Relaxed structures: SiC

In SiC, one Si atom in 27 was replaced by B, Al or Bi. All runs used one cell of 54 atoms, in which the atoms and the lattice relaxed.

B substituting for Si in SiC (F-43m), 1 in 27, relaxed in PBE (GPAW):
{"group": "F-43m", "cell": {"a": 13.105}, "sites": [["B", "4d", 0.25, 0.25, 0.75], ["C", "4a", 0, 0, 0], ["C", "16e", 0.1667, 0.1667, 0.3333], ["C", "16e", 0.1722, 0.1722, 0.6722], ["C", "24f", 0, 0, 0.3331], ["C", "48h", 0, 0.1666, 0.8334], ["Si", "16e", 0.0832, 0.0832, 0.4168], ["Si", "16e", 0.0834, 0.0834, 0.0834], ["Si", "24g", 0.0831, 0.25, 0.25], ["Si", "48h", 0.0854, 0.0854, 0.7496]]}

Al substituting for Si in SiC (F-43m), 1 in 27, spin-polarized, relaxed in PBE (GPAW):
{"group": "F-43m", "cell": {"a": 13.186}, "sites": [["Al", "4d", 0.25, 0.25, 0.75], ["C", "4a", 0, 0, 0], ["C", "16e", 0.163, 0.163, 0.663], ["C", "16e", 0.1667, 0.1667, 0.3333], ["C", "24f", 0, 0, 0.3332], ["C", "48h", 0, 0.1667, 0.8333], ["Si", "16e", 0.0833, 0.0833, 0.4167], ["Si", "16e", 0.0834, 0.0834, 0.0834], ["Si", "24g", 0.0831, 0.25, 0.25], ["Si", "48h", 0.0835, 0.0835, 0.7494]]}

Bi substituting for Si in SiC (F-43m), 1 in 27, spin-polarized, relaxed in PBE (GPAW):
{"group": "F-43m", "cell": {"a": 13.254}, "sites": [["Bi", "4d", 0.25, 0.25, 0.75], ["C", "4a", 0, 0, 0], ["C", "16e", 0.1564, 0.1564, 0.6564], ["C", "16e", 0.1667, 0.1667, 0.3333], ["C", "24f", 0, 0, 0.3338], ["C", "48h", 0.0001, 0.1668, 0.8332], ["Si", "16e", 0.0833, 0.0833, 0.0833], ["Si", "16e", 0.0835, 0.0835, 0.4165], ["Si", "24g", 0.0837, 0.25, 0.25], ["Si", "48h", 0.0805, 0.0805, 0.7503]]}
